Relaxed structures: Cs2BrCl

Films of Cs2BrCl with (11-20) faces were cut to different thicknesses. Each has the bulk's composition, and bare surfaces. Indices refer to the conventional cell of the ordered crystal (R-3m). On the cubic axes of the simpler crystal in which Br and Cl aren't told apart, (11-20) is of the type {110}. The in-plane lattice was held at the bulk's, and all atoms relaxed.

Cs2BrCl (R-3m), relaxed in PBEsol (GPAW):
{"group": "R-3m", "cell": {"a": 4.975, "c": 24.436}, "sites": [["Br", "3b", 0, 0, 0.5], ["Cl", "3a", 0, 0, 0], ["Cs", "6c", 0, 0, 0.2539]]}

The (11-20) surface of Cs2BrCl (R-3m), 5.0 Å film, relaxed in PBEsol (GPAW):
8
Lattice="8.6367 0 0 -2.8652 8.1258 0 0 0 15.4895" pbc="T T F"
Br 4.329 6.094 6.515
Cs 4.245 0.079 6.617
Cs -1.359 3.984 6.617
Cl 1.443 2.031 6.829
Cl 0.01 6.094 8.66
Cs 2.812 4.142 8.873
Cs -2.792 8.047 8.873
Br 5.761 2.031 8.975

The (11-20) surface of Cs2BrCl (R-3m), 7.5 Å film, relaxed in PBEsol (GPAW):
12
Lattice="8.6367 0 0 -2.8652 8.1258 0 0 0 17.979" pbc="T T F"
Br 4.329 6.094 6.457
Cs 4.181 0.018 6.596
Cs -1.295 4.045 6.596
Cl 1.443 2.031 6.702
Br 5.761 2.031 8.99
Cs 2.845 4.097 8.99
Cl 0.01 6.094 8.99
Cs -2.824 8.092 8.99
Cl 1.443 2.031 11.277
Cs 4.181 0.018 11.383
Cs -1.295 4.045 11.383
Br 4.329 6.094 11.522

The (11-20) surface of Cs2BrCl (R-3m), 10.0 Å film, relaxed in PBEsol (GPAW):
16
Lattice="8.6367 0 0 -2.8652 8.1258 0 0 0 20.4686" pbc="T T F"
Br 4.329 6.094 6.518
Cs 4.199 0.006 6.578
Cs -1.313 4.057 6.578
Cl 1.443 2.031 6.715
Br 5.761 2.031 8.9
Cl 0.01 6.094 8.88
Cs 2.814 4.072 8.951
Cs -2.794 8.116 8.951
Cs 4.247 0.009 11.517
Cs -1.361 4.053 11.517
Cl 1.443 2.031 11.589
Br 4.329 6.094 11.569
Cl 0.01 6.094 13.754
Cs 2.766 4.068 13.89
Cs -2.745 8.12 13.89
Br 5.761 2.031 13.95
